Relaxed structures: CdAlF5

In CdAlF5, every F atom was replaced by H, Cl or Br. Each began in the structure of CdAlF5, and the atoms and the lattice relaxed within its symmetry.

CdAlF5 (Immm), relaxed in HSE06 (VASP):
{"group": "Immm", "cell": {"a": 3.656, "b": 6.47, "c": 7.87}, "sites": [["Al", "2c", 0, 0, 0.5], ["Cd", "2a", 0, 0, 0], ["F", "2d", 0, 0.5, 0], ["F", "4h", 0, 0.2828, 0.5], ["F", "4i", 0, 0, 0.275]]}

CdAlF5 (Immm), relaxed in LDA (VASP):
{"group": "Immm", "cell": {"a": 3.609, "b": 6.322, "c": 7.763}, "sites": [["Al", "2c", 0, 0, 0.5], ["Cd", "2a", 0, 0, 0], ["F", "2d", 0, 0.5, 0], ["F", "4h", 0, 0.2865, 0.5], ["F", "4i", 0, 0, 0.2731]]}

CdAlF5 (Immm), relaxed in TM (VASP):
{"group": "Immm", "cell": {"a": 3.657, "b": 6.379, "c": 7.877}, "sites": [["Al", "2c", 0, 0, 0.5], ["Cd", "2a", 0, 0, 0], ["F", "2d", 0, 0.5, 0], ["F", "4h", 0, 0.2858, 0.5], ["F", "4i", 0, 0, 0.2746]]}

CdAlF5 (Immm), relaxed in optB88-vdW (SIESTA):
{"group": "Immm", "cell": {"a": 3.708, "b": 6.475, "c": 7.942}, "sites": [["Al", "2c", 0, 0, 0.5], ["Cd", "2a", 0, 0, 0], ["F", "2d", 0, 0.5, 0], ["F", "4h", 0, 0.2873, 0.5], ["F", "4i", 0, 0, 0.2735]]}

CdAlH5 (Immm), unstable to distortion according to a learned potential, relaxed in PBEsol (GPAW):
{"group": "Immm", "cell": {"a": 3.412, "b": 6.024, "c": 7.134}, "sites": [["Al", "2c", 0, 0, 0.5], ["Cd", "2a", 0, 0, 0], ["H", "2d", 0, 0.5, 0], ["H", "4h", 0, 0.2905, 0.5], ["H", "4i", 0, 0, 0.255]]}

CdAlH5 (Immm), unstable to distortion according to a learned potential, relaxed in r2SCAN (VASP):
{"group": "Immm", "cell": {"a": 3.393, "b": 6.086, "c": 7.132}, "sites": [["Al", "2c", 0, 0, 0.5], ["Cd", "2a", 0, 0, 0], ["H", "2d", 0, 0.5, 0], ["H", "4h", 0, 0.2846, 0.5], ["H", "4i", 0, 0, 0.2578]]}

CdAlH5 (Immm), unstable to distortion according to a learned potential, relaxed in TM (VASP):
{"group": "Immm", "cell": {"a": 3.385, "b": 5.99, "c": 7.13}, "sites": [["Al", "2c", 0, 0, 0.5], ["Cd", "2a", 0, 0, 0], ["H", "2d", 0, 0.5, 0], ["H", "4h", 0, 0.2876, 0.5], ["H", "4i", 0, 0, 0.259]]}

CdAlH5 (Immm), unstable to distortion according to a learned potential, relaxed in optB88-vdW (SIESTA):
{"group": "Immm", "cell": {"a": 3.473, "b": 6.135, "c": 7.205}, "sites": [["Al", "2c", 0, 0, 0.5], ["Cd", "2a", 0, 0, 0], ["H", "2d", 0, 0.5, 0], ["H", "4h", 0, 0.2847, 0.5], ["H", "4i", 0, 0, 0.254]]}

CdAlCl5 (Immm), unstable to distortion according to a learned potential, relaxed in PBEsol (GPAW):
{"group": "Immm", "cell": {"a": 4.588, "b": 7.757, "c": 9.593}, "sites": [["Al", "2c", 0, 0, 0.5], ["Cd", "2a", 0, 0, 0], ["Cl", "2d", 0, 0.5, 0], ["Cl", "4h", 0, 0.2978, 0.5], ["Cl", "4i", 0, 0, 0.2573]]}

CdAlCl5 (Immm), unstable to distortion according to a learned potential, relaxed in r2SCAN (VASP):
{"group": "Immm", "cell": {"a": 4.598, "b": 7.81, "c": 9.659}, "sites": [["Al", "2c", 0, 0, 0.5], ["Cd", "2a", 0, 0, 0], ["Cl", "2d", 0, 0.5, 0], ["Cl", "4h", 0, 0.296, 0.5], ["Cl", "4i", 0, 0, 0.2594]]}

CdAlCl5 (Immm), unstable to distortion according to a learned potential, relaxed in TM (VASP):
{"group": "Immm", "cell": {"a": 4.592, "b": 7.727, "c": 9.645}, "sites": [["Al", "2c", 0, 0, 0.5], ["Cd", "2a", 0, 0, 0], ["Cl", "2d", 0, 0.5, 0], ["Cl", "4h", 0, 0.2975, 0.5], ["Cl", "4i", 0, 0, 0.2594]]}

CdAlCl5 (Immm), unstable to distortion according to a learned potential, relaxed in optB88-vdW (SIESTA):
{"group": "Immm", "cell": {"a": 4.664, "b": 7.846, "c": 9.75}, "sites": [["Al", "2c", 0, 0, 0.5], ["Cd", "2a", 0, 0, 0], ["Cl", "2d", 0, 0.5, 0], ["Cl", "4h", 0, 0.2989, 0.5], ["Cl", "4i", 0, 0, 0.2582]]}

CdAlBr5 (Immm), unstable to distortion according to a learned potential, relaxed in PBEsol (GPAW):
{"group": "Immm", "cell": {"a": 4.943, "b": 8.207, "c": 10.263}, "sites": [["Al", "2c", 0, 0, 0.5], ["Br", "2d", 0, 0.5, 0], ["Br", "4h", 0, 0.2995, 0.5], ["Br", "4i", 0, 0, 0.2522], ["Cd", "2a", 0, 0, 0]]}

CdAlBr5 (Immm), unstable to distortion according to a learned potential, relaxed in r2SCAN (VASP):
{"group": "Immm", "cell": {"a": 4.961, "b": 8.274, "c": 10.331}, "sites": [["Al", "2c", 0, 0, 0.5], ["Br", "2d", 0, 0.5, 0], ["Br", "4h", 0, 0.2968, 0.5], ["Br", "4i", 0, 0, 0.2533], ["Cd", "2a", 0, 0, 0]]}

CdAlBr5 (Immm), unstable to distortion according to a learned potential, relaxed in LDA (VASP):
{"group": "Immm", "cell": {"a": 4.873, "b": 8.096, "c": 10.174}, "sites": [["Al", "2c", 0, 0, 0.5], ["Br", "2d", 0, 0.5, 0], ["Br", "4h", 0, 0.301, 0.5], ["Br", "4i", 0, 0, 0.2528], ["Cd", "2a", 0, 0, 0]]}

CdAlBr5 (Immm), unstable to distortion according to a learned potential, relaxed in TM (VASP):
{"group": "Immm", "cell": {"a": 4.94, "b": 8.174, "c": 10.297}, "sites": [["Al", "2c", 0, 0, 0.5], ["Br", "2d", 0, 0.5, 0], ["Br", "4h", 0, 0.299, 0.5], ["Br", "4i", 0, 0, 0.2538], ["Cd", "2a", 0, 0, 0]]}

CdAlBr5 (Immm), unstable to distortion according to a learned potential, relaxed in optB88-vdW (SIESTA):
{"group": "Immm", "cell": {"a": 5.029, "b": 8.307, "c": 10.425}, "sites": [["Al", "2c", 0, 0, 0.5], ["Br", "2d", 0, 0.5, 0], ["Br", "4h", 0, 0.3, 0.5], ["Br", "4i", 0, 0, 0.2528], ["Cd", "2a", 0, 0, 0]]}
